Relaxed structures: VPtGa

In VPtGa, one V atom in 8 was replaced by Mo or W. All runs used one cell of 24 atoms, in which the atoms and the lattice relaxed.

VPtGa (Cmcm), spin-polarized, relaxed in r2SCAN:
{"group": "Cmcm", "cell": {"a": 4.342, "b": 7.593, "c": 5.378}, "sites": [["Ga", "4c", 0, 0.3312, 0.25], ["Pt", "4c", 0, 0.337, 0.75], ["V", "4a", 0, 0, 0]]}

VPtGa (Cmcm), spin-polarized, relaxed in r2SCAN+rVV10:
{"group": "Cmcm", "cell": {"a": 4.329, "b": 7.57, "c": 5.347}, "sites": [["Ga", "4c", 0, 0.3313, 0.25], ["Pt", "4c", 0, 0.3369, 0.75], ["V", "4a", 0, 0, 0]]}

Mo substituting for V in VPtGa (Cmcm), 1 in 8, spin-polarized, relaxed in r2SCAN:
{"group": "C2/m", "cell": {"a": 10.759, "b": 8.705, "c": 9.29, "beta": 125.09}, "sites": [["Ga", "4i", 0.2092, 0.5, 0.6681], ["Ga", "4i", 0.2095, 0, 0.6689], ["Ga", "8j", 0.0392, 0.2515, 0.8316], ["Mo", "2a", 0, 0, 0], ["Pt", "4i", 0.043, 0.5, 0.337], ["Pt", "4i", 0.0445, 0, 0.3377], ["Pt", "8j", 0.2095, 0.2516, 0.1644], ["V", "2b", 0, 0.5, 0], ["V", "4f", 0.25, 0.25, 0.5], ["V", "4h", 0, 0.2487, 0.5], ["V", "4i", 0.2446, 0, 0.9988]]}

Mo substituting for V in VPtGa (Cmcm), 1 in 8, spin-polarized, relaxed in PBEsol:
{"group": "C2/m", "cell": {"a": 10.53, "b": 8.668, "c": 9.185, "beta": 124.86}, "sites": [["Ga", "4i", 0.0423, 0, 0.3336], ["Ga", "4i", 0.0426, 0.5, 0.3335], ["Ga", "8j", 0.2066, 0.2509, 0.1667], ["Mo", "2a", 0, 0, 0], ["Pt", "4i", 0.2067, 0.5, 0.6647], ["Pt", "4i", 0.2078, 0, 0.6663], ["Pt", "8j", 0.044, 0.2519, 0.8329], ["V", "2b", 0, 0.5, 0], ["V", "4f", 0.25, 0.25, 0.5], ["V", "4h", 0, 0.2504, 0.5], ["V", "4i", 0.2467, 0, 0.0005]]}

W substituting for V in VPtGa (Cmcm), 1 in 8, spin-polarized, relaxed in r2SCAN:
{"group": "C2/m", "cell": {"a": 10.772, "b": 8.702, "c": 9.294, "beta": 125.28}, "sites": [["Ga", "4i", 0.2069, 0.5, 0.6669], ["Ga", "4i", 0.2082, 0, 0.6687], ["Ga", "8j", 0.0411, 0.2519, 0.8309], ["Pt", "4i", 0.0428, 0.5, 0.3361], ["Pt", "4i", 0.0461, 0, 0.3361], ["Pt", "8j", 0.2074, 0.2508, 0.1636], ["V", "2b", 0, 0.5, 0], ["V", "4f", 0.25, 0.25, 0.5], ["V", "4h", 0, 0.2477, 0.5], ["V", "4i", 0.2438, 0, 0.9978], ["W", "2a", 0, 0, 0]]}

W substituting for V in VPtGa (Cmcm), 1 in 8, spin-polarized, relaxed in PBEsol:
{"group": "C2/m", "cell": {"a": 10.555, "b": 8.663, "c": 9.192, "beta": 124.98}, "sites": [["Ga", "4i", 0.0413, 0, 0.3344], ["Ga", "4i", 0.0418, 0.5, 0.3335], ["Ga", "8j", 0.2089, 0.2514, 0.1673], ["Pt", "4i", 0.2081, 0, 0.6663], ["Pt", "4i", 0.2085, 0.5, 0.6657], ["Pt", "8j", 0.0427, 0.2512, 0.8335], ["V", "2b", 0, 0.5, 0], ["V", "4f", 0.25, 0.25, 0.5], ["V", "4h", 0, 0.251, 0.5], ["V", "4i", 0.2482, 0, 0.0008], ["W", "2a", 0, 0, 0]]}

W substituting for V in VPtGa (Cmcm), 1 in 8, spin-polarized, relaxed in r2SCAN+rVV10:
{"group": "C2/m", "cell": {"a": 10.712, "b": 8.677, "c": 9.26, "beta": 125.22}, "sites": [["Ga", "4i", 0.2069, 0.5, 0.667], ["Ga", "4i", 0.2082, 0, 0.6686], ["Ga", "8j", 0.0411, 0.2518, 0.8309], ["Pt", "4i", 0.0428, 0.5, 0.336], ["Pt", "4i", 0.0458, 0, 0.3361], ["Pt", "8j", 0.2075, 0.2509, 0.1637], ["V", "2b", 0, 0.5, 0], ["V", "4f", 0.25, 0.25, 0.5], ["V", "4h", 0, 0.2479, 0.5], ["V", "4i", 0.2444, 0, 0.998], ["W", "2a", 0, 0, 0]]}
